Pb4HgSe2Te3 (R3m)

This crystal was built from Pb4CdSe2Te3 (R3m; itself made from PbTe by substitution) by replacing Cd by Hg.

How was it computed?
Structure relaxed by HSE06 in our DFT code. Relaxed separately: r2SCAN (our DFT code) and the machine-learned potential MACE-MPA-0.

Computing times, on virtual CPUs of a shared AMD EPYC server
Method | k-points | One run
HSE06 (our DFT code) | 4×4×4 | 1.8 min on 4 CPUs
r2SCAN (our DFT code) | 7×7×7 | 3.3 min on 1 CPU
r2SCAN-L (VASP) | 7×7×7 | not given
r2SCAN+rVV10 (our DFT code) | 7×7×7 | 67 s on 2 CPUs
HISS (our DFT code) | 4×4×4 | 1.9 min on 4 CPUs
MACE-MPA-0 | n/a | under 1 s on 1 CPU
One run is the wall time to compute the 10-atom cell from scratch, at fixed geometry with those k-points, plus any analysis of its bands, orbitals and charges, which differs between methods. Semilocal runs correct the energies, forces and stresses of HSE06 (our DFT code) and HISS (our DFT code) for a coarse k-mesh, and a single run's time leaves them out.

A machine-learned potential finds that this structure, once disturbed, distorts and gains at least 32 meV per atom. Spin-orbit coupling is left out of the properties listed below, though the crystal holds Hg, Pb and Te. The HSE06 k-mesh is coarse, which can put its gap about 0.05 eV off.

Where are the atoms?
The crystal is trigonal (R3m). Its primitive cell in fractional coordinates:
a, b, c = 4.468, 4.468, 18.492 Å; α, β, γ = 96.94°, 96.94°, 60°
Se 0.0053 0.0053 0.0159
Se 0.7981 0.7981 0.3942
Hg 0.0973 0.0973 0.2919
Te 0.6036 0.6036 0.8107
Te 0.1985 0.1985 0.5954
Te 0.4064 0.4064 0.2193
Pb 0.3024 0.3024 0.9073
Pb 0.8971 0.8971 0.6914
Pb 0.4919 0.4919 0.4757
Pb 0.6994 0.6994 0.0982

What is known of its stability?
At 0 K, HSE06 finds a vibration that is very soft or unstable, though PBEsol in our DFT code finds no imaginary vibration at the zone centre.

What does the calculation predict?
Band gap (eV): HSE06 gives 0.97, r2SCAN gives 0.67
Formation energy (eV/atom): HSE06 gives −0.414, r2SCAN gives −0.453, MACE-MPA-0 gives −0.383
Volume per atom (Å³): HSE06 gives 31.65, r2SCAN gives 31.71, MACE-MPA-0 gives 32.30
Highest TO phonon at Γ (cm⁻¹): HSE06 gives 139, r2SCAN gives 135, MACE-MPA-0 gives 140

In HSE06 the gap is indirect. Local-orbital LDA in the program CP2K disagrees on the band gap, giving 0.16 eV. The tight-binding model GFN1-xTB disagrees on the volume per atom, giving 27.78 Å³.